Relaxed structures: Y2Ge2O7

Biaxial strain was applied to Y2Ge2O7 in the (001) plane. Positive strain is tensile. Indices refer to the conventional cell of the ordered crystal (C2/m). The atoms and the rest of the lattice relaxed, so that the only stress is the imposed one.

Y2Ge2O7 (C2/m), relaxed in HSE06 (our DFT code):
{"group": "C2/m", "cell": {"a": 6.975, "b": 9.157, "c": 4.963, "beta": 102.29}, "sites": [["Ge", "4i", 0.2281, 0, 0.4083], ["O", "2c", 0, 0, 0.5], ["O", "4i", 0.1024, 0.5, 0.2776], ["O", "8j", 0.2386, 0.1573, 0.2119], ["Y", "4g", 0, 0.3071, 0]]}

Y2Ge2O7 (C2/m), relaxed in PBEsol+SOC (our DFT code):
{"group": "C2/m", "cell": {"a": 6.968, "b": 9.121, "c": 4.958, "beta": 102.1}, "sites": [["Ge", "4i", 0.2304, 0, 0.4092], ["O", "2c", 0, 0, 0.5], ["O", "4i", 0.0993, 0.5, 0.2751], ["O", "8j", 0.2402, 0.1591, 0.212], ["Y", "4g", 0, 0.3059, 0]]}

Y2Ge2O7 (C2/m), relaxed in LDA (CP2K):
{"group": "C2/m", "cell": {"a": 6.918, "b": 8.975, "c": 4.867, "beta": 101.88}, "sites": [["Ge", "4i", 0.2297, 0, 0.412], ["O", "2c", 0, 0, 0.5], ["O", "4i", 0.1012, 0.5, 0.2739], ["O", "8j", 0.2415, 0.1589, 0.2147], ["Y", "4g", 0, 0.3043, 0]]}

Y2Ge2O7 (C2/m), -1% biaxial strain in the (001) plane, relaxed in HSE06 (our DFT code):
{"group": "C2/m", "cell": {"a": 6.905, "b": 9.067, "c": 5.013, "beta": 101.97}, "sites": [["Ge", "4i", 0.2306, 0, 0.4104], ["O", "2c", 0, 0, 0.5], ["O", "4i", 0.1014, 0.5, 0.2778], ["O", "8j", 0.2396, 0.1582, 0.214], ["Y", "4g", 0, 0.3063, 0]]}

Y2Ge2O7 (C2/m), -1% biaxial strain in the (001) plane, relaxed in PBEsol (VASP):
{"group": "C2/m", "cell": {"a": 6.894, "b": 9.026, "c": 5.01, "beta": 101.74}, "sites": [["Ge", "4i", 0.2328, 0, 0.4116], ["O", "2c", 0, 0, 0.5], ["O", "4i", 0.0983, 0.5, 0.2753], ["O", "8j", 0.2411, 0.1602, 0.2145], ["Y", "4g", 0, 0.305, 0]]}

Y2Ge2O7 (C2/m), -1% biaxial strain in the (001) plane, relaxed in r2SCAN (our DFT code):
{"group": "C2/m", "cell": {"a": 6.934, "b": 9.046, "c": 5.006, "beta": 101.77}, "sites": [["Ge", "4i", 0.231, 0, 0.4125], ["O", "2c", 0, 0, 0.5], ["O", "4i", 0.1019, 0.5, 0.276], ["O", "8j", 0.241, 0.1588, 0.2162], ["Y", "4g", 0, 0.3049, 0]]}

Y2Ge2O7 (C2/m), -1% biaxial strain in the (001) plane, relaxed in PBEsol+SOC (our DFT code):
{"group": "C2/m", "cell": {"a": 6.898, "b": 9.03, "c": 5.01, "beta": 101.76}, "sites": [["Ge", "4i", 0.233, 0, 0.4114], ["O", "2c", 0, 0, 0.5], ["O", "4i", 0.0982, 0.5, 0.2753], ["O", "8j", 0.2412, 0.1602, 0.2144], ["Y", "4g", 0, 0.305, 0]]}

Y2Ge2O7 (C2/m), -1% biaxial strain in the (001) plane, relaxed in LDA (CP2K):
{"group": "C2/m", "cell": {"a": 6.849, "b": 8.884, "c": 4.918, "beta": 101.54}, "sites": [["Ge", "4i", 0.2321, 0, 0.4145], ["O", "2c", 0, 0, 0.5], ["O", "4i", 0.1003, 0.5, 0.2737], ["O", "8j", 0.2428, 0.1601, 0.2177], ["Y", "4g", 0, 0.3033, 0]]}

Y2Ge2O7 (C2/m), +1% biaxial strain in the (001) plane, relaxed in HSE06 (our DFT code):
{"group": "C2/m", "cell": {"a": 7.044, "b": 9.25, "c": 4.913, "beta": 102.61}, "sites": [["Ge", "4i", 0.2256, 0, 0.4061], ["O", "2c", 0, 0, 0.5], ["O", "4i", 0.1035, 0.5, 0.2774], ["O", "8j", 0.2373, 0.1563, 0.2096], ["Y", "4g", 0, 0.3079, 0]]}

Y2Ge2O7 (C2/m), +1% biaxial strain in the (001) plane, relaxed in PBEsol (VASP):
{"group": "C2/m", "cell": {"a": 7.033, "b": 9.208, "c": 4.907, "beta": 102.41}, "sites": [["Ge", "4i", 0.2279, 0, 0.4071], ["O", "2c", 0, 0, 0.5], ["O", "4i", 0.1004, 0.5, 0.275], ["O", "8j", 0.2389, 0.1582, 0.2097], ["Y", "4g", 0, 0.3067, 0]]}

Y2Ge2O7 (C2/m), +1% biaxial strain in the (001) plane, relaxed in r2SCAN (our DFT code):
{"group": "C2/m", "cell": {"a": 7.074, "b": 9.229, "c": 4.905, "beta": 102.43}, "sites": [["Ge", "4i", 0.2261, 0, 0.408], ["O", "2c", 0, 0, 0.5], ["O", "4i", 0.1038, 0.5, 0.276], ["O", "8j", 0.2386, 0.1569, 0.2114], ["Y", "4g", 0, 0.3067, 0]]}

Y2Ge2O7 (C2/m), +1% biaxial strain in the (001) plane, relaxed in PBEsol+SOC (our DFT code):
{"group": "C2/m", "cell": {"a": 7.037, "b": 9.212, "c": 4.907, "beta": 102.44}, "sites": [["Ge", "4i", 0.2279, 0, 0.4069], ["O", "2c", 0, 0, 0.5], ["O", "4i", 0.1003, 0.5, 0.275], ["O", "8j", 0.239, 0.1582, 0.2096], ["Y", "4g", 0, 0.3068, 0]]}

Y2Ge2O7 (C2/m), +1% biaxial strain in the (001) plane, relaxed in LDA (CP2K):
{"group": "C2/m", "cell": {"a": 6.987, "b": 9.064, "c": 4.815, "beta": 102.2}, "sites": [["Ge", "4i", 0.2273, 0, 0.4097], ["O", "2c", 0, 0, 0.5], ["O", "4i", 0.1021, 0.5, 0.2739], ["O", "8j", 0.2403, 0.158, 0.2122], ["Y", "4g", 0, 0.3052, 0]]}

Y2Ge2O7 (C2/m), +2% biaxial strain in the (001) plane, relaxed in HSE06 (our DFT code):
{"group": "C2/m", "cell": {"a": 7.114, "b": 9.342, "c": 4.863, "beta": 102.92}, "sites": [["Ge", "4i", 0.2232, 0, 0.4038], ["O", "2c", 0, 0, 0.5], ["O", "4i", 0.1045, 0.5, 0.2774], ["O", "8j", 0.236, 0.1555, 0.2074], ["Y", "4g", 0, 0.3088, 0]]}

Y2Ge2O7 (C2/m), +2% biaxial strain in the (001) plane, relaxed in PBEsol (VASP):
{"group": "C2/m", "cell": {"a": 7.103, "b": 9.299, "c": 4.855, "beta": 102.73}, "sites": [["Ge", "4i", 0.2254, 0, 0.4046], ["O", "2c", 0, 0, 0.5], ["O", "4i", 0.1014, 0.5, 0.275], ["O", "8j", 0.2377, 0.1573, 0.2072], ["Y", "4g", 0, 0.3077, 0]]}

Y2Ge2O7 (C2/m), +2% biaxial strain in the (001) plane, relaxed in r2SCAN (our DFT code):
{"group": "C2/m", "cell": {"a": 7.144, "b": 9.32, "c": 4.854, "beta": 102.75}, "sites": [["Ge", "4i", 0.2236, 0, 0.4055], ["O", "2c", 0, 0, 0.5], ["O", "4i", 0.1047, 0.5, 0.2761], ["O", "8j", 0.2372, 0.156, 0.2089], ["Y", "4g", 0, 0.3076, 0]]}

Y2Ge2O7 (C2/m), +2% biaxial strain in the (001) plane, relaxed in PBEsol+SOC (our DFT code):
{"group": "C2/m", "cell": {"a": 7.107, "b": 9.303, "c": 4.855, "beta": 102.76}, "sites": [["Ge", "4i", 0.2254, 0, 0.4044], ["O", "2c", 0, 0, 0.5], ["O", "4i", 0.1014, 0.5, 0.275], ["O", "8j", 0.2377, 0.1573, 0.2071], ["Y", "4g", 0, 0.3077, 0]]}

Y2Ge2O7 (C2/m), +2% biaxial strain in the (001) plane, relaxed in LDA (CP2K):
{"group": "C2/m", "cell": {"a": 7.056, "b": 9.153, "c": 4.763, "beta": 102.5}, "sites": [["Ge", "4i", 0.2249, 0, 0.4074], ["O", "2c", 0, 0, 0.5], ["O", "4i", 0.1029, 0.5, 0.2738], ["O", "8j", 0.2391, 0.1571, 0.2099], ["Y", "4g", 0, 0.3061, 0]]}

Y2Ge2O7 (C2/m), +2% biaxial strain in the (001) plane, other dimensions held, relaxed in HSE06 (our DFT code):
{"group": "C2/m", "cell": {"a": 7.114, "b": 9.342, "c": 4.968, "beta": 102.53}, "sites": [["Ge", "4i", 0.224, 0, 0.4052], ["O", "2c", 0, 0, 0.5], ["O", "4i", 0.1059, 0.5, 0.2796], ["O", "8j", 0.2358, 0.155, 0.208], ["Y", "4g", 0, 0.3093, 0]]}

Y2Ge2O7 (C2/m), +2% biaxial strain in the (001) plane, other dimensions held, relaxed in PBEsol (VASP):
{"group": "C2/m", "cell": {"a": 7.103, "b": 9.299, "c": 4.963, "beta": 102.31}, "sites": [["Ge", "4i", 0.2262, 0, 0.4061], ["O", "2c", 0, 0, 0.5], ["O", "4i", 0.1028, 0.5, 0.2773], ["O", "8j", 0.2373, 0.1568, 0.2074], ["Y", "4g", 0, 0.3082, 0]]}

Y2Ge2O7 (C2/m), +2% biaxial strain in the (001) plane, other dimensions held, relaxed in r2SCAN (our DFT code):
{"group": "C2/m", "cell": {"a": 7.144, "b": 9.32, "c": 4.96, "beta": 102.34}, "sites": [["Ge", "4i", 0.2244, 0, 0.4069], ["O", "2c", 0, 0, 0.5], ["O", "4i", 0.1061, 0.5, 0.2784], ["O", "8j", 0.2369, 0.1555, 0.2094], ["Y", "4g", 0, 0.3082, 0]]}

Y2Ge2O7 (C2/m), +2% biaxial strain in the (001) plane, other dimensions held, relaxed in PBEsol+SOC (our DFT code):
{"group": "C2/m", "cell": {"a": 7.107, "b": 9.303, "c": 4.963, "beta": 102.34}, "sites": [["Ge", "4i", 0.2262, 0, 0.4058], ["O", "2c", 0, 0, 0.5], ["O", "4i", 0.1028, 0.5, 0.2774], ["O", "8j", 0.2373, 0.1567, 0.2073], ["Y", "4g", 0, 0.3083, 0]]}

Y2Ge2O7 (C2/m), +2% biaxial strain in the (001) plane, other dimensions held, relaxed in LDA (CP2K):
{"group": "C2/m", "cell": {"a": 7.056, "b": 9.153, "c": 4.871, "beta": 102.11}, "sites": [["Ge", "4i", 0.2256, 0, 0.4085], ["O", "2c", 0, 0, 0.5], ["O", "4i", 0.1041, 0.5, 0.2763], ["O", "8j", 0.2386, 0.1567, 0.2099], ["Y", "4g", 0, 0.3068, 0]]}
